Relaxed structures: Ta3AlC2

The amount of N in Ta3AlC2 was varied, by putting it in place of one C atom in cells of 36 and 12 atoms. In each cell the atoms and the lattice relaxed.

N substituting for C in Ta3AlC2 (P63/mmc), 8.33% N, relaxed in PBEsol (VASP):
{"group": "P31m", "cell": {"a": 5.326, "c": 19.118}, "sites": [["Al", "3c", 0, 0.6658, 0.7502], ["Al", "3c", 0, 0.6675, 0.2498], ["C", "1a", 0, 0, 0.9316], ["C", "2b", "1/3", "2/3", 0.5681], ["C", "2b", "1/3", "2/3", 0.9316], ["C", "3c", 0, 0.3334, 0.0684], ["C", "3c", 0, 0.3338, 0.4318], ["N", "1a", 0, 0, 0.5677], ["Ta", "1a", 0, 0, 0.1339], ["Ta", "1a", 0, 0, 0.3674], ["Ta", "2b", "1/3", "2/3", 0.134], ["Ta", "2b", "1/3", "2/3", 0.3664], ["Ta", "3c", 0, 0.3324, 0.6341], ["Ta", "3c", 0, 0.3334, 0.866], ["Ta", "3c", 0, 0.6623, 0.4992], ["Ta", "3c", 0, 0.6666, 0.0001]]}

N substituting for C in Ta3AlC2 (P63/mmc), 25% N, relaxed in PBEsol (VASP):
12
Lattice="3.0707 0 0 -1.5354 2.6593 0 0 0 19.1217" pbc="T T T"
C 1.535 0.886 1.309
Ta 0 1.773 2.565
Al 0 0 4.786
Ta 0 1.773 6.989
N 1.535 0.886 8.274
Ta 0 0 9.612
C 0 1.773 10.866
Ta 1.535 0.886 12.074
Al 0 0 14.333
Ta 1.535 0.886 16.554
C 0 1.773 17.809
Ta 0 0 19.118
